Relaxed structures: Ga2AsSb

In Ga2AsSb, one Sb atom in 8 (site 2 of 2) was replaced by Si, P or Se. All runs used one cell of 32 atoms, in which the atoms and the lattice relaxed.

Si substituting for Sb (site 2 of 2) in Ga2AsSb (R3m), 1 in 8, relaxed in r2SCAN (VASP):
{"group": "R3m", "cell": {"a": 8.27, "c": 40.91}, "sites": [["As", "3a", 0, 0, 0.4356], ["As", "3a", 0, 0, 0.6902], ["As", "9b", 0.1667, 0.3334, 0.0235], ["As", "9b", 0.1672, 0.3344, 0.7696], ["Ga", "3a", 0, 0, 0.0047], ["Ga", "3a", 0, 0, 0.2436], ["Ga", "3a", 0, 0, 0.4954], ["Ga", "3a", 0, 0, 0.7509], ["Ga", "9b", 0.0008, 0.5004, 0.0044], ["Ga", "9b", 0.0012, 0.5006, 0.7503], ["Ga", "9b", 0.0025, 0.5013, 0.2492], ["Ga", "9b", 0.1788, 0.3575, 0.8297], ["Sb", "3a", 0, 0, 0.94], ["Sb", "9b", 0.0072, 0.5036, 0.9395], ["Sb", "9b", 0.1691, 0.3382, 0.5187], ["Si", "3a", 0, 0, 0.185]]}

Si substituting for Sb (site 2 of 2) in Ga2AsSb (R3m), 1 in 8, relaxed in PBEsol (VASP):
{"group": "R3m", "cell": {"a": 8.247, "c": 40.825}, "sites": [["As", "3a", 0, 0, 0.3099], ["As", "3a", 0, 0, 0.5643], ["As", "9b", 0, 0.5, 0.3099], ["As", "9b", 0.0009, 0.5005, 0.5638], ["Ga", "3a", 0, 0, 0.2491], ["Ga", "3a", 0, 0, 0.5044], ["Ga", "3a", 0, 0, 0.7564], ["Ga", "3a", 0, 0, 0.9953], ["Ga", "9b", 0.0245, 0.5122, 0.5037], ["Ga", "9b", 0.1671, 0.3341, 0.3288], ["Ga", "9b", 0.1672, 0.3344, 0.583], ["Ga", "9b", 0.1681, 0.3361, 0.0842], ["Sb", "3a", 0, 0, 0.06], ["Sb", "9b", 0.0056, 0.5028, 0.8147], ["Sb", "9b", 0.1705, 0.341, 0.3938], ["Si", "3a", 0, 0, 0.8149]]}

P substituting for Sb (site 2 of 2) in Ga2AsSb (R3m), 1 in 8, relaxed in r2SCAN (VASP):
{"group": "R3m", "cell": {"a": 8.293, "c": 40.625}, "sites": [["As", "3a", 0, 0, 0.4354], ["As", "3a", 0, 0, 0.6899], ["As", "9b", 0.0004, 0.5002, 0.69], ["As", "9b", 0.1684, 0.3369, 0.7698], ["Ga", "3a", 0, 0, 0.0045], ["Ga", "3a", 0, 0, 0.2437], ["Ga", "3a", 0, 0, 0.4955], ["Ga", "3a", 0, 0, 0.7515], ["Ga", "9b", 0.0003, 0.5002, 0.7503], ["Ga", "9b", 0.0017, 0.5008, 0.2498], ["Ga", "9b", 0.0024, 0.5012, 0.0042], ["Ga", "9b", 0.1765, 0.3529, 0.8303], ["P", "3a", 0, 0, 0.1842], ["Sb", "3a", 0, 0, 0.9396], ["Sb", "9b", 0.0064, 0.5032, 0.9387], ["Sb", "9b", 0.1669, 0.3338, 0.5188]]}

P substituting for Sb (site 2 of 2) in Ga2AsSb (R3m), 1 in 8, relaxed in PBEsol (VASP):
{"group": "R3m", "cell": {"a": 8.275, "c": 40.505}, "sites": [["As", "3a", 0, 0, 0.4352], ["As", "3a", 0, 0, 0.6899], ["As", "9b", 0.0005, 0.5002, 0.6898], ["As", "9b", 0.1684, 0.3369, 0.7697], ["Ga", "3a", 0, 0, 0.0045], ["Ga", "3a", 0, 0, 0.2436], ["Ga", "3a", 0, 0, 0.4954], ["Ga", "3a", 0, 0, 0.7516], ["Ga", "9b", 0.0004, 0.5002, 0.7503], ["Ga", "9b", 0.0021, 0.501, 0.2498], ["Ga", "9b", 0.0023, 0.5012, 0.0044], ["Ga", "9b", 0.1766, 0.3533, 0.8303], ["P", "3a", 0, 0, 0.1842], ["Sb", "3a", 0, 0, 0.9396], ["Sb", "9b", 0.007, 0.5035, 0.9388], ["Sb", "9b", 0.167, 0.334, 0.5188]]}
